Relaxed structures from a DFT study of Pd on Mo's site in MoS2 (P63/mmc)

They can include metastable forms and reference structures, such as a clean host or a free molecule. Learned potentials proposed many of the starting structures, and made any amorphous part.

A periodic cell (Mo17PdS36, charge -2), relaxed in r2SCAN+rVV10:
54
Lattice="9.5196 0 0 4.7598 8.2442 0 0 0 12.4361" pbc="T T T"
S 4.768 0.884 1.494
S 9.487 3.684 1.545
S 7.968 6.394 1.532
S 1.708 0.884 1.56
S 7.832 0.918 1.564
S 3.173 3.671 1.563
S 6.332 3.684 1.558
S 4.764 6.442 1.57
S 11.08 6.367 1.556
Pd 9.52 1.244 3.106
Mo 3.277 1.832 3.109
Mo 6.231 1.855 3.11
Mo 4.753 4.601 3.107
Mo 7.904 4.607 3.108
Mo 11.103 4.562 3.112
Mo 6.448 7.302 3.108
Mo 9.515 7.311 3.109
Mo 12.613 7.307 3.107
S 7.833 0.921 4.647
S 4.763 6.442 4.647
S 1.704 0.884 4.657
S 4.762 0.879 4.725
S 3.176 3.671 4.657
S 6.332 3.686 4.658
S 9.489 3.684 4.676
S 7.967 6.393 4.686
S 11.081 6.369 4.662
S 3.174 1.83 7.773
S 6.345 1.83 7.774
S 9.518 1.83 7.769
S 4.757 4.58 7.768
S 7.934 4.575 7.766
S 11.101 4.574 7.766
S 6.344 7.322 7.772
S 9.52 7.325 7.77
S 12.69 7.324 7.771
Mo 1.589 0.916 9.327
Mo 4.763 0.916 9.33
Mo 7.937 0.916 9.328
Mo 3.173 3.666 9.327
Mo 6.349 3.667 9.327
Mo 9.521 3.666 9.328
Mo 4.761 6.412 9.328
Mo 7.936 6.408 9.326
Mo 11.108 6.407 9.328
S 3.171 1.829 10.884
S 6.347 1.829 10.884
S 9.519 1.828 10.884
S 4.757 4.578 10.885
S 7.932 4.574 10.887
S 11.1 4.573 10.889
S 6.346 7.323 10.882
S 9.518 7.32 10.884
S 12.69 7.324 10.884

A periodic cell (Mo17PdS36, charge -2, atomic moments summing to 1.7 μB), relaxed in r2SCAN+rVV10:
54
Lattice="9.5196 0 0 4.7598 8.2442 0 0 0 12.4361" pbc="T T T"
S 1.71 0.851 1.536
S 4.779 0.883 1.5
S 7.962 6.398 1.533
S 11.089 6.424 1.529
S 7.865 0.929 1.566
S 3.132 3.645 1.574
S 6.33 3.68 1.56
S 9.512 3.728 1.554
S 4.755 6.411 1.574
Pd 9.549 1.257 3.113
Mo 3.258 1.786 3.108
Mo 6.248 1.853 3.112
Mo 4.735 4.575 3.109
Mo 7.907 4.604 3.109
Mo 11.059 4.639 3.107
Mo 6.429 7.266 3.11
Mo 9.525 7.324 3.108
Mo 12.625 7.298 3.109
S 3.13 3.646 4.641
S 4.753 6.41 4.646
S 1.709 0.85 4.681
S 4.773 0.881 4.718
S 7.862 0.927 4.655
S 6.331 3.682 4.658
S 9.514 3.721 4.661
S 7.964 6.397 4.685
S 11.09 6.422 4.687
S 3.173 1.829 7.771
S 6.344 1.827 7.771
S 9.519 1.831 7.769
S 4.758 4.578 7.768
S 7.932 4.574 7.768
S 11.1 4.575 7.766
S 6.342 7.32 7.774
S 9.518 7.323 7.77
S 12.69 7.326 7.769
Mo 1.589 0.915 9.325
Mo 4.762 0.914 9.328
Mo 7.937 0.918 9.327
Mo 3.175 3.666 9.326
Mo 6.348 3.663 9.328
Mo 9.521 3.666 9.328
Mo 4.758 6.411 9.328
Mo 7.935 6.408 9.327
Mo 11.107 6.41 9.326
S 3.171 1.829 10.883
S 6.345 1.827 10.886
S 9.52 1.829 10.884
S 4.756 4.577 10.886
S 7.932 4.574 10.886
S 11.102 4.575 10.887
S 6.343 7.322 10.882
S 9.52 7.322 10.885
S 12.688 7.325 10.884

A periodic cell (Mo17PdS36), relaxed in r2SCAN+rVV10:
54
Lattice="9.5196 0 0 4.7598 8.2442 0 0 0 12.4361" pbc="T T T"
S 1.809 0.768 1.405
S 4.796 0.907 1.53
S 7.869 0.931 1.504
S 7.992 6.345 1.535
S 4.744 6.411 1.54
S 3.099 3.669 1.584
S 6.304 3.714 1.567
S 11.09 6.382 1.562
S 9.475 3.599 1.704
Pd 9.667 1.354 2.911
Mo 3.19 1.797 3.08
Mo 6.29 1.908 3.098
Mo 4.71 4.595 3.112
Mo 6.435 7.284 3.053
Mo 9.532 7.319 3.11
Mo 12.655 7.351 3.079
Mo 7.859 4.606 3.181
Mo 11.025 4.605 3.182
S 8.006 1.045 4.54
S 1.69 0.837 4.622
S 4.758 6.459 4.62
S 4.774 0.913 4.654
S 3.13 3.639 4.665
S 6.269 3.693 4.697
S 7.937 6.45 4.696
S 11.125 6.471 4.674
S 9.468 3.857 4.796
S 11.102 4.589 7.75
S 3.171 1.839 7.755
S 6.344 1.84 7.754
S 9.519 1.839 7.755
S 4.753 4.591 7.753
S 7.928 4.588 7.752
S 6.342 7.336 7.757
S 9.519 7.337 7.753
S 12.69 7.338 7.753
Mo 1.589 0.927 9.31
Mo 4.763 0.927 9.307
Mo 7.936 0.929 9.309
Mo 3.173 3.677 9.305
Mo 6.346 3.678 9.307
Mo 9.521 3.677 9.304
Mo 4.76 6.425 9.308
Mo 7.936 6.422 9.306
Mo 11.108 6.423 9.306
S 3.173 1.842 10.86
S 6.343 1.842 10.859
S 9.518 1.841 10.861
S 4.753 4.588 10.86
S 7.931 4.585 10.859
S 11.1 4.587 10.86
S 6.344 7.331 10.859
S 9.518 7.333 10.859
S 12.687 7.336 10.861

A periodic cell (Mo17PdS36, atomic moments summing to 1.7 μB), relaxed in r2SCAN+rVV10:
54
Lattice="9.5196 0 0 4.7598 8.2442 0 0 0 12.4361" pbc="T T T"
S 1.747 0.83 1.456
S 4.767 0.889 1.505
S 7.791 0.87 1.461
S 4.762 6.408 1.535
S 7.983 6.364 1.54
S 3.146 3.688 1.577
S 6.367 3.699 1.579
S 11.071 6.361 1.555
S 9.499 3.616 1.681
Pd 9.525 1.363 2.9
Mo 3.232 1.829 3.079
Mo 6.274 1.847 3.083
Mo 4.752 4.593 3.109
Mo 6.414 7.307 3.06
Mo 9.521 7.324 3.111
Mo 12.639 7.32 3.069
Mo 7.92 4.629 3.191
Mo 11.09 4.602 3.176
S 1.626 0.924 4.577
S 7.928 0.973 4.564
S 4.763 6.454 4.622
S 4.762 0.903 4.674
S 3.177 3.659 4.67
S 6.326 3.669 4.679
S 7.934 6.473 4.695
S 11.118 6.455 4.678
S 9.491 3.864 4.808
S 3.172 1.839 7.757
S 6.346 1.839 7.757
S 9.52 1.839 7.758
S 4.759 4.591 7.756
S 7.932 4.588 7.754
S 11.105 4.588 7.753
S 6.345 7.337 7.758
S 9.52 7.337 7.756
S 12.693 7.338 7.756
Mo 1.591 0.928 9.313
Mo 4.764 0.928 9.31
Mo 7.938 0.929 9.312
Mo 3.177 3.677 9.309
Mo 6.35 3.677 9.309
Mo 9.524 3.677 9.307
Mo 4.764 6.425 9.31
Mo 7.937 6.422 9.308
Mo 11.111 6.423 9.308
S 3.175 1.842 10.862
S 6.345 1.841 10.863
S 9.519 1.842 10.865
S 4.759 4.588 10.863
S 7.934 4.586 10.862
S 11.104 4.587 10.862
S 6.348 7.333 10.863
S 9.519 7.333 10.861
S 12.69 7.334 10.863

A periodic cell (Mo17PdS36, charge +2), relaxed in r2SCAN+rVV10:
54
Lattice="9.5196 0 0 4.7598 8.2442 0 0 0 12.4361" pbc="T T T"
S 4.773 0.906 1.546
S 4.756 6.391 1.54
S 7.949 6.436 1.483
S 11.085 6.413 1.533
S 1.652 0.833 1.56
S 7.991 0.935 1.635
S 3.145 3.645 1.562
S 6.329 3.653 1.553
S 9.475 3.756 1.562
Mo 3.191 1.794 3.111
Mo 6.296 1.845 3.13
Pd 9.733 1.947 3.114
Mo 4.739 4.567 3.109
Mo 11.08 4.614 3.108
Mo 7.84 4.679 3.103
Mo 6.386 7.197 3.112
Mo 9.505 7.32 3.108
Mo 12.68 7.273 3.089
S 7.981 0.956 4.583
S 1.643 0.832 4.657
S 4.752 0.897 4.685
S 3.142 3.651 4.658
S 6.329 3.671 4.677
S 9.481 3.773 4.663
S 4.741 6.4 4.665
S 7.959 6.417 4.734
S 11.101 6.428 4.672
S 3.168 1.829 7.777
S 6.347 1.825 7.773
S 9.513 1.829 7.779
S 4.751 4.578 7.78
S 7.925 4.579 7.779
S 11.105 4.581 7.777
S 6.34 7.325 7.782
S 9.519 7.326 7.779
S 12.687 7.329 7.779
Mo 1.587 0.921 9.329
Mo 4.765 0.918 9.324
Mo 7.932 0.918 9.328
Mo 3.172 3.665 9.328
Mo 6.347 3.664 9.325
Mo 9.523 3.666 9.325
Mo 4.758 6.417 9.331
Mo 7.935 6.415 9.328
Mo 11.11 6.418 9.332
S 3.173 1.828 10.877
S 6.343 1.827 10.877
S 9.514 1.83 10.874
S 4.753 4.574 10.876
S 7.928 4.576 10.873
S 11.101 4.576 10.877
S 6.341 7.324 10.876
S 9.518 7.328 10.877
S 12.686 7.332 10.883

A periodic cell (Mo17PdS36, charge -4), relaxed in r2SCAN+rVV10:
54
Lattice="9.5196 0 0 4.7598 8.2442 0 0 0 12.4361" pbc="T T T"
S 4.774 0.888 1.476
S 9.506 3.731 1.538
S 7.962 6.409 1.527
S 11.076 6.411 1.526
S 1.695 0.887 1.57
S 7.842 0.919 1.573
S 3.156 3.655 1.566
S 6.341 3.675 1.56
S 4.76 6.418 1.578
Pd 9.516 1.207 3.134
Mo 3.289 1.801 3.109
Mo 6.224 1.837 3.114
Mo 4.749 4.582 3.108
Mo 7.929 4.626 3.096
Mo 11.089 4.628 3.099
Mo 6.439 7.269 3.116
Mo 9.515 7.335 3.107
Mo 12.605 7.277 3.114
S 3.148 3.66 4.645
S 6.353 3.682 4.646
S 9.51 3.693 4.644
S 1.707 0.873 4.668
S 4.768 0.883 4.745
S 7.823 0.906 4.673
S 4.758 6.412 4.652
S 7.971 6.397 4.686
S 11.073 6.401 4.687
S 3.179 1.837 7.772
S 6.344 1.819 7.759
S 9.528 1.84 7.772
S 4.768 4.576 7.759
S 7.923 4.572 7.762
S 11.097 4.576 7.761
S 6.335 7.313 7.775
S 9.52 7.321 7.762
S 12.688 7.336 7.764
Mo 1.604 0.913 9.321
Mo 4.769 0.91 9.325
Mo 7.937 0.935 9.328
Mo 6.344 3.647 9.329
Mo 3.181 3.682 9.325
Mo 9.513 3.682 9.329
Mo 4.752 6.399 9.328
Mo 7.932 6.402 9.329
Mo 11.103 6.404 9.324
S 3.179 1.835 10.878
S 6.341 1.823 10.898
S 9.532 1.836 10.88
S 4.766 4.575 10.897
S 7.923 4.572 10.893
S 11.102 4.579 10.89
S 6.336 7.32 10.883
S 9.524 7.321 10.892
S 12.683 7.335 10.883

A periodic cell (Mo17PdS36, charge -3, atomic moments summing to 0.9 μB), relaxed in r2SCAN+rVV10:
54
Lattice="9.5196 0 0 4.7598 8.2442 0 0 0 12.4361" pbc="T T T"
S 4.771 0.878 1.484
S 9.497 3.703 1.542
S 7.965 6.396 1.53
S 11.08 6.383 1.541
S 1.702 0.879 1.562
S 7.838 0.914 1.567
S 3.164 3.657 1.565
S 6.337 3.673 1.56
S 4.762 6.424 1.573
Pd 9.518 1.22 3.119
Mo 3.283 1.811 3.109
Mo 6.227 1.838 3.111
Mo 4.751 4.585 3.107
Mo 7.915 4.611 3.103
Mo 11.097 4.588 3.107
Mo 6.443 7.278 3.112
Mo 9.515 7.316 3.108
Mo 12.611 7.286 3.109
S 4.76 6.421 4.649
S 1.704 0.874 4.662
S 4.765 0.873 4.734
S 7.829 0.909 4.659
S 3.163 3.659 4.651
S 6.342 3.677 4.651
S 9.499 3.685 4.66
S 7.968 6.39 4.686
S 11.08 6.38 4.674
S 3.176 1.828 7.773
S 6.346 1.821 7.771
S 9.522 1.827 7.771
S 4.76 4.573 7.765
S 7.93 4.567 7.765
S 11.099 4.568 7.764
S 6.341 7.312 7.774
S 9.52 7.317 7.768
S 12.69 7.322 7.77
Mo 1.596 0.908 9.325
Mo 4.766 0.909 9.328
Mo 7.94 0.917 9.328
Mo 3.177 3.667 9.327
Mo 6.346 3.658 9.328
Mo 9.519 3.667 9.329
Mo 4.759 6.4 9.328
Mo 7.932 6.397 9.328
Mo 11.106 6.397 9.327
S 3.175 1.826 10.882
S 6.346 1.823 10.888
S 9.524 1.825 10.883
S 4.759 4.572 10.89
S 7.928 4.567 10.89
S 11.101 4.569 10.891
S 6.343 7.315 10.883
S 9.52 7.314 10.887
S 12.687 7.321 10.883

A periodic cell (Mo17PdS36, charge -1, atomic moments summing to 0.8 μB), relaxed in r2SCAN+rVV10:
54
Lattice="9.5196 0 0 4.7598 8.2442 0 0 0 12.4361" pbc="T T T"
S 1.785 0.814 1.442
S 4.782 0.892 1.497
S 7.805 0.903 1.485
S 4.756 6.429 1.545
S 7.99 6.351 1.542
S 3.136 3.686 1.578
S 6.332 3.718 1.571
S 11.073 6.364 1.557
S 9.495 3.575 1.704
Pd 9.568 1.298 2.917
Mo 3.252 1.828 3.08
Mo 6.252 1.888 3.089
Mo 4.735 4.61 3.11
Mo 6.44 7.305 3.062
Mo 9.527 7.321 3.111
Mo 12.627 7.334 3.074
Mo 7.885 4.606 3.18
Mo 11.075 4.601 3.173
S 7.941 1.012 4.547
S 1.662 0.905 4.589
S 4.76 6.473 4.619
S 4.769 0.901 4.686
S 3.166 3.656 4.662
S 6.293 3.693 4.684
S 11.113 6.449 4.678
S 7.942 6.451 4.691
S 9.486 3.815 4.792
S 7.932 4.588 7.749
S 11.104 4.588 7.748
S 3.172 1.841 7.756
S 6.346 1.842 7.755
S 9.52 1.84 7.754
S 4.757 4.593 7.752
S 6.344 7.338 7.756
S 9.521 7.338 7.753
S 12.692 7.34 7.754
Mo 1.59 0.929 9.311
Mo 4.764 0.929 9.31
Mo 7.937 0.93 9.311
Mo 3.175 3.679 9.307
Mo 6.349 3.68 9.308
Mo 9.523 3.678 9.305
Mo 4.762 6.426 9.309
Mo 7.937 6.422 9.306
Mo 11.109 6.423 9.307
S 3.174 1.843 10.863
S 6.345 1.844 10.863
S 9.519 1.842 10.865
S 4.757 4.59 10.863
S 7.934 4.586 10.862
S 11.102 4.587 10.863
S 6.347 7.333 10.862
S 9.519 7.333 10.861
S 12.689 7.337 10.864

A periodic cell (Mo17PdS36, charge -1, atomic moments summing to 2.6 μB), relaxed in r2SCAN+rVV10:
54
Lattice="9.5196 0 0 4.7598 8.2442 0 0 0 12.4361" pbc="T T T"
S 1.676 0.864 1.54
S 4.765 0.885 1.522
S 7.859 0.9 1.543
S 9.507 3.756 1.538
S 7.952 6.414 1.533
S 11.092 6.417 1.536
S 3.144 3.651 1.57
S 6.362 3.662 1.57
S 4.758 6.391 1.566
Pd 9.514 1.325 3.104
Mo 3.224 1.797 3.108
Mo 6.281 1.816 3.109
Mo 4.75 4.562 3.11
Mo 7.944 4.628 3.112
Mo 11.075 4.624 3.111
Mo 6.4 7.27 3.109
Mo 9.518 7.321 3.109
Mo 12.643 7.284 3.108
S 3.145 3.65 4.649
S 6.362 3.661 4.65
S 1.671 0.867 4.673
S 4.763 0.885 4.696
S 7.862 0.902 4.669
S 9.508 3.762 4.689
S 4.757 6.392 4.652
S 7.951 6.417 4.686
S 11.094 6.419 4.682
S 3.172 1.827 7.773
S 6.345 1.827 7.774
S 9.518 1.828 7.772
S 4.758 4.575 7.771
S 7.932 4.574 7.77
S 11.102 4.574 7.769
S 6.344 7.321 7.774
S 9.518 7.323 7.773
S 12.692 7.323 7.772
Mo 1.589 0.915 9.327
Mo 4.763 0.914 9.328
Mo 7.937 0.916 9.327
Mo 3.175 3.664 9.326
Mo 6.349 3.663 9.327
Mo 9.522 3.664 9.327
Mo 4.762 6.41 9.328
Mo 7.936 6.408 9.327
Mo 11.109 6.409 9.326
S 3.172 1.827 10.881
S 6.346 1.826 10.882
S 9.519 1.828 10.882
S 4.758 4.574 10.883
S 7.932 4.573 10.883
S 11.103 4.574 10.884
S 6.344 7.321 10.88
S 9.518 7.321 10.881
S 12.69 7.322 10.881

A periodic cell (Mo17PdS36, charge +1, atomic moments summing to 0.9 μB), relaxed in r2SCAN+rVV10:
54
Lattice="9.5196 0 0 4.7598 8.2442 0 0 0 12.4361" pbc="T T T"
S 1.784 0.777 1.416
S 4.787 0.9 1.531
S 7.846 0.9 1.482
S 4.75 6.394 1.532
S 7.987 6.352 1.54
S 3.114 3.671 1.58
S 6.337 3.701 1.578
S 11.086 6.378 1.56
S 9.484 3.629 1.685
Pd 9.622 1.406 2.89
Mo 3.186 1.801 3.08
Mo 6.299 1.874 3.098
Mo 4.728 4.582 3.113
Mo 6.412 7.288 3.053
Mo 9.529 7.323 3.113
Mo 12.662 7.337 3.074
Mo 7.892 4.625 3.203
Mo 11.042 4.602 3.176
S 1.651 0.869 4.603
S 7.988 1.012 4.554
S 4.757 6.445 4.625
S 4.767 0.912 4.655
S 3.139 3.645 4.668
S 6.295 3.677 4.697
S 7.929 6.473 4.701
S 11.13 6.468 4.675
S 9.473 3.891 4.815
S 3.172 1.837 7.756
S 6.345 1.837 7.756
S 9.519 1.838 7.758
S 4.756 4.588 7.756
S 7.93 4.586 7.754
S 11.102 4.587 7.752
S 6.344 7.335 7.757
S 9.518 7.337 7.756
S 12.692 7.337 7.755
Mo 1.59 0.927 9.31
Mo 4.763 0.927 9.308
Mo 7.937 0.928 9.309
Mo 3.175 3.676 9.305
Mo 6.349 3.676 9.306
Mo 9.522 3.677 9.304
Mo 4.762 6.425 9.308
Mo 7.936 6.422 9.305
Mo 11.109 6.424 9.305
S 3.173 1.84 10.859
S 6.344 1.841 10.859
S 9.518 1.841 10.861
S 4.755 4.586 10.858
S 7.931 4.586 10.858
S 11.101 4.588 10.857
S 6.346 7.331 10.858
S 9.517 7.332 10.858
S 12.688 7.335 10.859

A periodic cell (Mo17PdS36), relaxed in r2SCAN+rVV10:
54
Lattice="9.5196 0 0 4.7598 8.2442 0 0 0 12.4361" pbc="T T T"
S 1.764 0.731 1.494
S 7.963 6.326 1.546
S 4.782 0.857 1.564
S 7.909 0.921 1.588
S 3.1 3.602 1.596
S 6.283 3.653 1.575
S 9.468 3.66 1.603
S 4.741 6.373 1.585
S 11.097 6.365 1.573
Pd 9.655 1.283 3.082
Mo 3.179 1.737 3.123
Mo 6.283 1.855 3.129
Mo 4.7 4.538 3.131
Mo 11.011 4.553 3.147
Mo 6.434 7.226 3.116
Mo 9.524 7.263 3.128
Mo 12.645 7.3 3.123
Mo 7.847 4.552 3.153
S 7.942 0.946 4.632
S 1.736 0.754 4.719
S 4.775 0.854 4.686
S 3.106 3.592 4.67
S 6.269 3.648 4.702
S 9.471 3.722 4.726
S 4.743 6.386 4.663
S 7.952 6.357 4.718
S 11.105 6.384 4.687
S 3.169 1.836 7.791
S 6.342 1.838 7.79
S 9.516 1.836 7.791
S 4.751 4.587 7.79
S 7.928 4.584 7.789
S 11.099 4.585 7.787
S 6.341 7.33 7.793
S 9.517 7.332 7.791
S 12.687 7.334 7.789
Mo 1.587 0.923 9.345
Mo 4.761 0.924 9.344
Mo 7.934 0.925 9.344
Mo 3.17 3.674 9.342
Mo 6.345 3.674 9.343
Mo 9.519 3.673 9.343
Mo 4.757 6.421 9.344
Mo 7.933 6.418 9.343
Mo 11.106 6.42 9.344
S 3.17 1.837 10.896
S 6.342 1.838 10.896
S 9.516 1.837 10.897
S 4.751 4.585 10.896
S 7.928 4.582 10.896
S 11.099 4.584 10.898
S 6.341 7.328 10.895
S 9.516 7.331 10.896
S 12.686 7.334 10.898

A periodic cell (Mo17PdS36, charge -1, atomic moments summing to 0.8 μB), relaxed in r2SCAN+rVV10:
54
Lattice="9.5196 0 0 4.7598 8.2442 0 0 0 12.4361" pbc="T T T"
S 1.723 0.843 1.531
S 4.774 0.884 1.519
S 7.964 6.389 1.53
S 7.862 0.929 1.565
S 3.15 3.66 1.569
S 6.319 3.687 1.555
S 9.492 3.701 1.554
S 4.757 6.433 1.571
S 11.088 6.39 1.55
Pd 9.56 1.27 3.102
Mo 3.244 1.816 3.108
Mo 6.258 1.869 3.11
Mo 4.738 4.591 3.109
Mo 7.89 4.594 3.113
Mo 11.067 4.584 3.114
Mo 6.441 7.291 3.107
Mo 9.522 7.307 3.109
Mo 12.624 7.32 3.107
S 7.867 0.933 4.644
S 4.757 6.435 4.645
S 1.718 0.847 4.68
S 4.771 0.882 4.699
S 3.153 3.658 4.652
S 6.317 3.686 4.667
S 9.493 3.708 4.674
S 7.962 6.393 4.69
S 11.091 6.394 4.668
S 3.172 1.828 7.774
S 6.344 1.829 7.774
S 9.518 1.828 7.772
S 4.756 4.578 7.772
S 7.931 4.574 7.771
S 11.101 4.575 7.769
S 6.343 7.322 7.774
S 9.519 7.324 7.773
S 12.689 7.324 7.772
Mo 1.589 0.915 9.327
Mo 4.763 0.915 9.328
Mo 7.936 0.916 9.327
Mo 3.173 3.665 9.326
Mo 6.348 3.666 9.327
Mo 9.521 3.664 9.327
Mo 4.76 6.412 9.328
Mo 7.935 6.409 9.327
Mo 11.108 6.409 9.327
S 3.171 1.828 10.881
S 6.345 1.828 10.882
S 9.518 1.828 10.882
S 4.755 4.577 10.882
S 7.932 4.574 10.883
S 11.102 4.574 10.885
S 6.344 7.322 10.881
S 9.518 7.321 10.881
S 12.688 7.324 10.882

A periodic cell (Mo17PdS36, charge -2), relaxed in r2SCAN+rVV10:
54
Lattice="9.5196 0 0 4.7598 8.2442 0 0 0 12.4361" pbc="T T T"
S 1.766 0.855 1.475
S 4.773 0.881 1.47
S 7.781 0.871 1.469
S 4.777 6.435 1.545
S 7.997 6.362 1.535
S 3.174 3.693 1.567
S 6.356 3.707 1.557
S 11.077 6.341 1.552
S 9.51 3.559 1.685
Pd 9.53 1.262 2.939
Mo 3.294 1.847 3.08
Mo 6.238 1.867 3.074
Mo 4.764 4.61 3.102
Mo 6.455 7.314 3.067
Mo 9.53 7.317 3.104
Mo 12.622 7.312 3.07
Mo 7.914 4.609 3.156
Mo 11.124 4.58 3.16
S 1.653 0.947 4.566
S 7.902 0.978 4.553
S 4.776 6.47 4.618
S 4.78 0.893 4.697
S 3.206 3.671 4.663
S 6.327 3.681 4.661
S 7.959 6.438 4.683
S 11.114 6.421 4.671
S 9.507 3.767 4.766
S 3.178 1.839 7.744
S 6.35 1.84 7.745
S 9.522 1.838 7.741
S 4.762 4.593 7.738
S 7.939 4.586 7.735
S 11.107 4.585 7.734
S 6.348 7.336 7.744
S 9.526 7.337 7.739
S 12.696 7.338 7.741
Mo 1.594 0.927 9.3
Mo 4.768 0.927 9.301
Mo 7.942 0.927 9.301
Mo 3.179 3.678 9.297
Mo 6.353 3.678 9.297
Mo 9.527 3.675 9.295
Mo 4.766 6.424 9.298
Mo 7.941 6.42 9.295
Mo 11.114 6.419 9.296
S 3.177 1.842 10.855
S 6.351 1.842 10.856
S 9.524 1.839 10.857
S 4.763 4.589 10.855
S 7.938 4.584 10.854
S 11.105 4.584 10.855
S 6.352 7.333 10.853
S 9.523 7.33 10.852
S 12.693 7.333 10.855

A periodic cell (Mo17PdS36, charge -3, atomic moments summing to 0.9 μB), relaxed in r2SCAN+rVV10:
54
Lattice="9.5196 0 0 4.7598 8.2442 0 0 0 12.4361" pbc="T T T"
S 1.762 0.882 1.487
S 4.785 0.909 1.481
S 7.803 0.905 1.489
S 3.173 3.707 1.581
S 6.367 3.722 1.576
S 4.781 6.447 1.556
S 7.997 6.387 1.55
S 11.083 6.383 1.553
S 9.525 3.622 1.677
Pd 9.533 1.279 2.973
Mo 3.3 1.856 3.095
Mo 6.249 1.879 3.097
Mo 4.77 4.626 3.117
Mo 6.458 7.325 3.084
Mo 9.536 7.348 3.118
Mo 12.629 7.327 3.087
Mo 7.933 4.632 3.167
Mo 11.12 4.627 3.165
S 1.656 0.962 4.593
S 7.908 0.987 4.592
S 4.779 6.481 4.637
S 4.784 0.916 4.724
S 3.196 3.689 4.672
S 6.341 3.702 4.676
S 7.961 6.461 4.695
S 11.119 6.457 4.691
S 9.522 3.801 4.782
S 3.173 1.841 7.773
S 6.348 1.837 7.772
S 9.523 1.839 7.774
S 4.76 4.59 7.766
S 7.93 4.583 7.767
S 11.105 4.583 7.766
S 6.34 7.33 7.772
S 9.518 7.332 7.771
S 12.692 7.335 7.77
Mo 1.595 0.918 9.328
Mo 4.763 0.925 9.326
Mo 7.942 0.927 9.328
Mo 3.179 3.682 9.327
Mo 6.346 3.676 9.327
Mo 9.523 3.682 9.325
Mo 4.759 6.416 9.328
Mo 7.926 6.412 9.327
Mo 11.11 6.413 9.325
S 3.176 1.841 10.879
S 6.346 1.839 10.882
S 9.524 1.84 10.881
S 4.76 4.587 10.887
S 7.931 4.581 10.886
S 11.104 4.583 10.887
S 6.343 7.328 10.885
S 9.52 7.329 10.88
S 12.689 7.333 10.882

A periodic cell (Mo37PdS76, charge -3, atomic moments summing to 0.9 μB), relaxed in r2SCAN+rVV10:
114
Lattice="-11.1062 -8.2442 0 1.5866 -13.7404 0 -3.1732 -5.4962 12.4361" pbc="T T T"
S -9.525 -18.238 1.543
S -1.637 -15.601 1.542
S -7.942 -15.539 1.549
S -3.224 -12.852 1.525
S -9.525 -12.798 1.548
S -6.355 -12.829 1.546
S -7.884 -10.101 1.539
S -6.285 -7.357 1.528
S 0.003 -7.287 1.548
S -7.824 -21.087 1.562
S -6.369 -18.322 1.569
S -4.786 -15.586 1.552
S -0.097 -12.834 1.566
S -11.108 -10.059 1.574
S -4.733 -10.092 1.556
S -1.564 -10.074 1.569
S -3.146 -7.329 1.55
S -4.771 -4.598 1.556
S -1.589 -4.562 1.552
Pd -9.511 -20.771 3.116
Mo -6.213 -20.162 3.109
Mo -7.933 -17.351 3.105
Mo -4.775 -17.411 3.108
Mo -3.206 -14.668 3.109
Mo -0.091 -14.705 3.11
Mo -9.522 -14.618 3.108
Mo -6.361 -14.642 3.109
Mo -11.109 -11.894 3.11
Mo -7.922 -11.909 3.109
Mo -4.77 -11.933 3.109
Mo -1.715 -11.915 3.109
Mo -9.424 -9.212 3.111
Mo -6.309 -9.175 3.109
Mo -3.152 -9.157 3.108
Mo -0.005 -9.097 3.106
Mo -4.734 -6.437 3.109
Mo -1.575 -6.385 3.109
Mo -3.193 -3.672 3.109
S -6.369 -18.32 4.646
S -11.109 -10.06 4.646
S -1.563 -10.073 4.646
S -7.819 -21.09 4.662
S -3.184 -18.338 4.661
S -9.525 -18.249 4.663
S -4.786 -15.586 4.664
S -1.638 -15.602 4.676
S -11.103 -15.534 4.668
S -7.943 -15.542 4.667
S -3.224 -12.852 4.692
S -9.525 -12.799 4.67
S -6.355 -12.829 4.671
S -0.102 -12.837 4.657
S -7.883 -10.102 4.679
S -4.732 -10.092 4.661
S -6.284 -7.357 4.69
S -3.146 -7.329 4.666
S -1.59 -4.563 4.665
S -11.108 -22.9 7.77
S -9.52 -20.152 7.763
S -6.345 -20.151 7.766
S -11.103 -17.404 7.76
S -7.934 -17.405 7.759
S -4.757 -17.402 7.771
S -1.586 -17.402 7.775
S -12.694 -14.654 7.771
S -9.52 -14.654 7.765
S -6.343 -14.656 7.77
S -3.17 -14.656 7.773
S -11.107 -11.908 7.771
S -7.933 -11.908 7.77
S -4.758 -11.908 7.772
S -1.586 -11.909 7.768
S -9.52 -9.161 7.768
S -6.345 -9.159 7.769
S -3.172 -9.158 7.769
S -4.758 -6.409 7.772
Mo -9.521 -23.816 9.327
Mo -11.106 -21.069 9.326
Mo -7.933 -21.069 9.323
Mo -12.69 -18.32 9.325
Mo -9.52 -18.32 9.319
Mo -6.347 -18.319 9.325
Mo -3.173 -18.321 9.332
Mo -11.105 -15.574 9.323
Mo -7.933 -15.574 9.322
Mo -4.758 -15.571 9.329
Mo -1.586 -15.57 9.334
Mo -12.692 -12.824 9.331
Mo -9.52 -12.824 9.328
Mo -6.346 -12.825 9.327
Mo -3.172 -12.825 9.33
Mo -7.934 -10.075 9.327
Mo -4.759 -10.076 9.328
Mo -6.346 -7.327 9.327
Mo -3.174 -7.327 9.329
S -11.106 -22.898 10.891
S -7.933 -22.898 10.884
S -12.69 -20.151 10.886
S -9.518 -20.151 10.88
S -6.347 -20.151 10.881
S -11.104 -17.404 10.88
S -7.935 -17.404 10.879
S -4.761 -17.403 10.887
S -1.585 -17.403 10.892
S -12.69 -14.657 10.885
S -9.518 -14.658 10.882
S -6.347 -14.656 10.885
S -3.17 -14.655 10.894
S -11.105 -11.907 10.887
S -7.932 -11.907 10.884
S -4.759 -11.908 10.886
S -6.346 -9.159 10.884
S -3.17 -9.16 10.884
S -4.76 -6.411 10.889
